Relaxed structures: Li3PO4

Biaxial strain was applied to Li3PO4 in the (001) plane. Positive strain is tensile. The atoms and the rest of the lattice relaxed, so that the only stress is the imposed one.

Li3PO4 (Pnma), relaxed in PBEsol (VASP):
{"group": "Pnma", "cell": {"a": 10.476, "b": 6.104, "c": 4.918}, "sites": [["Li", "4c", 0.0758, 0.25, 0.7029], ["Li", "8d", 0.164, 0.5018, 0.3028], ["O", "4c", 0.0513, 0.25, 0.2964], ["O", "4c", 0.0891, 0.75, 0.124], ["O", "8d", 0.1588, 0.5421, 0.7043], ["P", "4c", 0.0883, 0.75, 0.8079]]}

Li3PO4 (Pnma), -1% biaxial strain in the (001) plane, relaxed in PBEsol (VASP):
{"group": "Pnma", "cell": {"a": 10.371, "b": 6.043, "c": 4.955}, "sites": [["Li", "4c", 0.0761, 0.25, 0.7017], ["Li", "8d", 0.1641, 0.5033, 0.3051], ["O", "4c", 0.0522, 0.25, 0.2975], ["O", "4c", 0.0887, 0.75, 0.1215], ["O", "8d", 0.1593, 0.5407, 0.7041], ["P", "4c", 0.0881, 0.75, 0.8079]]}

Li3PO4 (Pnma), -2% biaxial strain in the (001) plane, relaxed in PBEsol (VASP):
{"group": "Pnma", "cell": {"a": 10.266, "b": 5.982, "c": 4.992}, "sites": [["Li", "4c", 0.0762, 0.25, 0.7004], ["Li", "8d", 0.1641, 0.5049, 0.3076], ["O", "4c", 0.0532, 0.25, 0.2988], ["O", "4c", 0.0883, 0.75, 0.1188], ["O", "8d", 0.1599, 0.5392, 0.7039], ["P", "4c", 0.088, 0.75, 0.8078]]}

Li3PO4 (Pnma), -3% biaxial strain in the (001) plane, relaxed in PBEsol (VASP):
{"group": "Pnma", "cell": {"a": 10.162, "b": 5.921, "c": 5.03}, "sites": [["Li", "4c", 0.0761, 0.25, 0.6991], ["Li", "8d", 0.164, 0.5068, 0.3103], ["O", "4c", 0.0541, 0.25, 0.3001], ["O", "4c", 0.0878, 0.75, 0.1162], ["O", "8d", 0.1606, 0.5377, 0.7038], ["P", "4c", 0.088, 0.75, 0.8078]]}

Li3PO4 (Pnma), -3% biaxial strain in the (001) plane, other dimensions held, relaxed in PBEsol (VASP):
{"group": "Pnma", "cell": {"a": 10.162, "b": 5.921, "c": 4.918}, "sites": [["Li", "4c", 0.077, 0.25, 0.7001], ["Li", "8d", 0.1646, 0.5052, 0.3096], ["O", "4c", 0.0549, 0.25, 0.2961], ["O", "4c", 0.0883, 0.75, 0.125], ["O", "8d", 0.1601, 0.5376, 0.7052], ["P", "4c", 0.0876, 0.75, 0.8103]]}
